Relaxed structures: Mn6InGaC2

Biaxial strain was applied to Mn6InGaC2 in the (001) plane. Positive strain is tensile. The atoms and the rest of the lattice relaxed, so that the only stress is the imposed one.

Mn6InGaC2 (P4/mmm), -3% biaxial strain in the (001) plane, spin-polarized, relaxed in PBE (GPAW):
{"group": "P4/mmm", "cell": {"a": 3.745, "c": 8.0}, "sites": [["C", "2h", 0.5, 0.5, 0.2515], ["Ga", "1b", 0, 0, 0.5], ["In", "1a", 0, 0, 0], ["Mn", "1c", 0.5, 0.5, 0], ["Mn", "1d", 0.5, 0.5, 0.5], ["Mn", "4i", 0, 0.5, 0.2701]]}

Mn6InGaC2 (P4/mmm), -1.5% biaxial strain in the (001) plane, spin-polarized, relaxed in PBE (GPAW):
{"group": "P4/mmm", "cell": {"a": 3.803, "c": 7.927}, "sites": [["C", "2h", 0.5, 0.5, 0.2525], ["Ga", "1b", 0, 0, 0.5], ["In", "1a", 0, 0, 0], ["Mn", "1c", 0.5, 0.5, 0], ["Mn", "1d", 0.5, 0.5, 0.5], ["Mn", "4i", 0, 0.5, 0.2698]]}

Mn6InGaC2 (P4/mmm), +1.5% biaxial strain in the (001) plane, spin-polarized, relaxed in PBE (GPAW):
{"group": "P4/mmm", "cell": {"a": 3.919, "c": 7.769}, "sites": [["C", "2h", 0.5, 0.5, 0.252], ["Ga", "1b", 0, 0, 0.5], ["In", "1a", 0, 0, 0], ["Mn", "1c", 0.5, 0.5, 0], ["Mn", "1d", 0.5, 0.5, 0.5], ["Mn", "4i", 0, 0.5, 0.2698]]}

Mn6InGaC2 (P4/mmm), +3% biaxial strain in the (001) plane, spin-polarized, relaxed in PBE (GPAW):
{"group": "P4/mmm", "cell": {"a": 3.977, "c": 7.627}, "sites": [["C", "2h", 0.5, 0.5, 0.2497], ["Ga", "1b", 0, 0, 0.5], ["In", "1a", 0, 0, 0], ["Mn", "1c", 0.5, 0.5, 0], ["Mn", "1d", 0.5, 0.5, 0.5], ["Mn", "4i", 0, 0.5, 0.2688]]}

Mn6InGaC2 (P4/mmm), +3% biaxial strain in the (001) plane, other dimensions held, spin-polarized, relaxed in PBE (GPAW):
{"group": "P4/mmm", "cell": {"a": 3.977, "c": 7.861}, "sites": [["C", "2h", 0.5, 0.5, 0.2515], ["Ga", "1b", 0, 0, 0.5], ["In", "1a", 0, 0, 0], ["Mn", "1c", 0.5, 0.5, 0], ["Mn", "1d", 0.5, 0.5, 0.5], ["Mn", "4i", 0, 0.5, 0.2734]]}
